Relaxed structures: CuInSi2O6

Biaxial strain was applied to CuInSi2O6 in the (0001) plane. Positive strain is tensile. Indices refer to the conventional cell of the ordered crystal (R3). The atoms and the rest of the lattice relaxed, so that the only stress is the imposed one.

CuInSi2O6 (R3), relaxed in HSE06 (VASP):
{"group": "R3", "cell": {"a": 4.796, "c": 14.639}, "sites": [["Cu", "3a", 0, 0, 0.3911], ["In", "3a", 0, 0, 0.64], ["O", "9b", 0.0085, 0.6078, 0.4279], ["O", "9b", 0.0429, 0.3376, 0.8967], ["Si", "3a", 0, 0, 0.1593], ["Si", "3a", 0, 0, 0.8358]]}

CuInSi2O6 (R3), -0.5% biaxial strain in the (0001) plane, relaxed in HSE06 (VASP):
{"group": "R3", "cell": {"a": 4.772, "c": 14.688}, "sites": [["Cu", "3a", 0, 0, 0.3893], ["In", "3a", 0, 0, 0.6406], ["O", "9b", 0.0082, 0.6082, 0.4282], ["O", "9b", 0.0426, 0.3376, 0.8967], ["Si", "3a", 0, 0, 0.1596], ["Si", "3a", 0, 0, 0.8358]]}

CuInSi2O6 (R3), -0.5% biaxial strain in the (0001) plane, relaxed in PBEsol (VASP):
{"group": "R3", "cell": {"a": 4.787, "c": 14.731}, "sites": [["Cu", "3a", 0, 0, 0.6077], ["In", "3a", 0, 0, 0.36], ["O", "9b", 0.0044, 0.3774, 0.4368], ["O", "9b", 0.0628, 0.7215, 0.9058], ["Si", "3a", 0, 0, 0.1644], ["Si", "3a", 0, 0, 0.8403]]}

CuInSi2O6 (R3), -0.5% biaxial strain in the (0001) plane, relaxed in r2SCAN (VASP):
{"group": "R3", "cell": {"a": 4.778, "c": 14.735}, "sites": [["Cu", "3a", 0, 0, 0.6107], ["In", "3a", 0, 0, 0.3594], ["O", "9b", 0.0041, 0.3767, 0.4368], ["O", "9b", 0.064, 0.723, 0.9051], ["Si", "3a", 0, 0, 0.164], ["Si", "3a", 0, 0, 0.8404]]}

CuInSi2O6 (R3), +0.5% biaxial strain in the (0001) plane, relaxed in HSE06 (VASP):
{"group": "R3", "cell": {"a": 4.82, "c": 14.591}, "sites": [["Cu", "3a", 0, 0, 0.6075], ["In", "3a", 0, 0, 0.3605], ["O", "9b", 0.0043, 0.3767, 0.4366], ["O", "9b", 0.0678, 0.7258, 0.9057], ["Si", "3a", 0, 0, 0.1642], ["Si", "3a", 0, 0, 0.8409]]}

CuInSi2O6 (R3), +0.5% biaxial strain in the (0001) plane, relaxed in PBEsol (VASP):
{"group": "R3", "cell": {"a": 4.835, "c": 14.615}, "sites": [["Cu", "3a", 0, 0, 0.3955], ["In", "3a", 0, 0, 0.6388], ["O", "9b", 0.0085, 0.6116, 0.4269], ["O", "9b", 0.0454, 0.3378, 0.8967], ["Si", "3a", 0, 0, 0.1592], ["Si", "3a", 0, 0, 0.8356]]}

CuInSi2O6 (R3), +0.5% biaxial strain in the (0001) plane, relaxed in r2SCAN (VASP):
{"group": "R3", "cell": {"a": 4.826, "c": 14.628}, "sites": [["Cu", "3a", 0, 0, 0.3929], ["In", "3a", 0, 0, 0.6394], ["O", "9b", 0.0082, 0.6096, 0.4276], ["O", "9b", 0.0443, 0.3375, 0.8966], ["Si", "3a", 0, 0, 0.1591], ["Si", "3a", 0, 0, 0.836]]}

CuInSi2O6 (R3), +1% biaxial strain in the (0001) plane, relaxed in HSE06 (VASP):
{"group": "R3", "cell": {"a": 4.844, "c": 14.541}, "sites": [["Cu", "3a", 0, 0, 0.606], ["In", "3a", 0, 0, 0.3611], ["O", "9b", 0.0043, 0.377, 0.4366], ["O", "9b", 0.0682, 0.7259, 0.906], ["Si", "3a", 0, 0, 0.1642], ["Si", "3a", 0, 0, 0.8411]]}

CuInSi2O6 (R3), +1% biaxial strain in the (0001) plane, relaxed in PBEsol (VASP):
{"group": "R3", "cell": {"a": 4.86, "c": 14.556}, "sites": [["Cu", "3a", 0, 0, 0.6031], ["In", "3a", 0, 0, 0.3618], ["O", "9b", 0.0045, 0.3793, 0.4365], ["O", "9b", 0.0639, 0.7217, 0.9067], ["Si", "3a", 0, 0, 0.1644], ["Si", "3a", 0, 0, 0.8411]]}

CuInSi2O6 (R3), +1% biaxial strain in the (0001) plane, relaxed in r2SCAN (VASP):
{"group": "R3", "cell": {"a": 4.85, "c": 14.573}, "sites": [["Cu", "3a", 0, 0, 0.3943], ["In", "3a", 0, 0, 0.6388], ["O", "9b", 0.0085, 0.6095, 0.4273], ["O", "9b", 0.0448, 0.3375, 0.8967], ["Si", "3a", 0, 0, 0.1589], ["Si", "3a", 0, 0, 0.836]]}

CuInSi2O6 (R3), +1% biaxial strain in the (0001) plane, other dimensions held, relaxed in HSE06 (VASP):
{"group": "R3", "cell": {"a": 4.844, "c": 14.64}, "sites": [["Cu", "3a", 0, 0, 0.6051], ["In", "3a", 0, 0, 0.3609], ["O", "9b", 0.0041, 0.3763, 0.4371], ["O", "9b", 0.0686, 0.7263, 0.9058], ["Si", "3a", 0, 0, 0.1644], ["Si", "3a", 0, 0, 0.8411]]}

CuInSi2O6 (R3), +1% biaxial strain in the (0001) plane, other dimensions held, relaxed in PBEsol (VASP):
{"group": "R3", "cell": {"a": 4.86, "c": 14.674}, "sites": [["Cu", "3a", 0, 0, 0.6025], ["In", "3a", 0, 0, 0.3616], ["O", "9b", 0.0043, 0.3783, 0.4371], ["O", "9b", 0.0642, 0.722, 0.9064], ["Si", "3a", 0, 0, 0.1646], ["Si", "3a", 0, 0, 0.8409]]}

CuInSi2O6 (R3), +1% biaxial strain in the (0001) plane, other dimensions held, relaxed in r2SCAN (VASP):
{"group": "R3", "cell": {"a": 4.85, "c": 14.682}, "sites": [["Cu", "3a", 0, 0, 0.3951], ["In", "3a", 0, 0, 0.639], ["O", "9b", 0.0085, 0.6092, 0.4276], ["O", "9b", 0.044, 0.3373, 0.8962], ["Si", "3a", 0, 0, 0.159], ["Si", "3a", 0, 0, 0.8358]]}
